Relaxed structures: Li7TaO6

In Li7TaO6, one Li atom in 14 (site 1 of 3) was replaced by Al, As or Sn. All runs used one cell of 28 atoms, in which the atoms and the lattice relaxed.

Al substituting for Li (site 1 of 3) in Li7TaO6 (R3), 1 in 14, spin-polarized, relaxed in r2SCAN (VASP):
{"group": "R3", "cell": {"a": 5.497, "c": 29.103}, "sites": [["Al", "3a", 0, 0, 0.0032], ["Li", "3a", 0, 0, 0.5018], ["Li", "9b", 0.0115, 0.2812, 0.2812], ["Li", "9b", 0.0473, 0.6901, 0.0652], ["Li", "9b", 0.0515, 0.3771, 0.4475], ["Li", "9b", 0.0633, 0.708, 0.5646], ["O", "9b", 0.0182, 0.6356, 0.799], ["O", "9b", 0.0199, 0.3003, 0.2141], ["O", "9b", 0.046, 0.3534, 0.71], ["O", "9b", 0.0561, 0.6994, 0.6333], ["Ta", "3a", 0, 0, 0.1736], ["Ta", "3a", 0, 0, 0.6744]]}

Al substituting for Li (site 1 of 3) in Li7TaO6 (R3), 1 in 14, spin-polarized, relaxed in PBEsol (VASP):
{"group": "R3", "cell": {"a": 5.51, "c": 29.141}, "sites": [["Al", "3a", 0, 0, 0.0031], ["Li", "3a", 0, 0, 0.5016], ["Li", "9b", 0.0095, 0.2789, 0.2813], ["Li", "9b", 0.0493, 0.6924, 0.0655], ["Li", "9b", 0.056, 0.381, 0.4484], ["Li", "9b", 0.0639, 0.7095, 0.5637], ["O", "9b", 0.018, 0.6335, 0.799], ["O", "9b", 0.0185, 0.2993, 0.2141], ["O", "9b", 0.0454, 0.3523, 0.7092], ["O", "9b", 0.0556, 0.7046, 0.6335], ["Ta", "3a", 0, 0, 0.1734], ["Ta", "3a", 0, 0, 0.6749]]}

As substituting for Li (site 1 of 3) in Li7TaO6 (R3), 1 in 14, relaxed in r2SCAN (VASP):
{"group": "R3", "cell": {"a": 5.815, "c": 28.946}, "sites": [["As", "3a", 0, 0, 0.0231], ["Li", "3a", 0, 0, 0.4927], ["Li", "9b", 0.0359, 0.7466, 0.105], ["Li", "9b", 0.0369, 0.4082, 0.8817], ["Li", "9b", 0.0651, 0.3562, 0.3903], ["Li", "9b", 0.0827, 0.7305, 0.6035], ["O", "9b", 0.0337, 0.2923, 0.2808], ["O", "9b", 0.0629, 0.6944, 0.5338], ["O", "9b", 0.0636, 0.3691, 0.4543], ["O", "9b", 0.0771, 0.6946, 0.0313], ["Ta", "3a", 0, 0, 0.3162], ["Ta", "3a", 0, 0, 0.8285]]}

As substituting for Li (site 1 of 3) in Li7TaO6 (R3), 1 in 14, relaxed in PBEsol (VASP):
{"group": "R3", "cell": {"a": 5.828, "c": 28.898}, "sites": [["As", "3a", 0, 0, 0.977], ["Li", "3a", 0, 0, 0.5076], ["Li", "9b", 0.0196, 0.604, 0.7296], ["Li", "9b", 0.0209, 0.4, 0.9432], ["Li", "9b", 0.0749, 0.3712, 0.4519], ["Li", "9b", 0.0818, 0.701, 0.5609], ["O", "9b", 0.0265, 0.7289, 0.1331], ["O", "9b", 0.0282, 0.2974, 0.2123], ["O", "9b", 0.0305, 0.7459, 0.6357], ["O", "9b", 0.0727, 0.375, 0.3858], ["Ta", "3a", 0, 0, 0.1714], ["Ta", "3a", 0, 0, 0.6839]]}

Sn substituting for Li (site 1 of 3) in Li7TaO6 (R3), 1 in 14, spin-polarized, relaxed in r2SCAN (VASP):
{"group": "R3", "cell": {"a": 5.878, "c": 28.882}, "sites": [["Li", "3a", 0, 0, 0.502], ["Li", "9b", 0.0257, 0.3966, 0.9429], ["Li", "9b", 0.0749, 0.7095, 0.5608], ["Li", "9b", 0.0786, 0.3816, 0.4516], ["Li", "9b", 0.0871, 0.7509, 0.066], ["O", "9b", 0.0189, 0.291, 0.2117], ["O", "9b", 0.0314, 0.7488, 0.6325], ["O", "9b", 0.0324, 0.634, 0.7995], ["O", "9b", 0.0942, 0.3671, 0.3846], ["Sn", "3a", 0, 0, 0.9924], ["Ta", "3a", 0, 0, 0.1721], ["Ta", "3a", 0, 0, 0.6819]]}

Sn substituting for Li (site 1 of 3) in Li7TaO6 (R3), 1 in 14, spin-polarized, relaxed in PBEsol (VASP):
{"group": "R3", "cell": {"a": 5.871, "c": 28.872}, "sites": [["Li", "3a", 0, 0, 0.5009], ["Li", "9b", 0.0295, 0.3972, 0.9432], ["Li", "9b", 0.075, 0.7101, 0.5602], ["Li", "9b", 0.0764, 0.3837, 0.4519], ["Li", "9b", 0.0829, 0.7462, 0.0663], ["O", "9b", 0.0169, 0.2901, 0.2118], ["O", "9b", 0.0309, 0.6339, 0.7997], ["O", "9b", 0.0321, 0.7482, 0.6323], ["O", "9b", 0.0891, 0.3684, 0.3841], ["Sn", "3a", 0, 0, 0.9938], ["Ta", "3a", 0, 0, 0.1724], ["Ta", "3a", 0, 0, 0.6812]]}
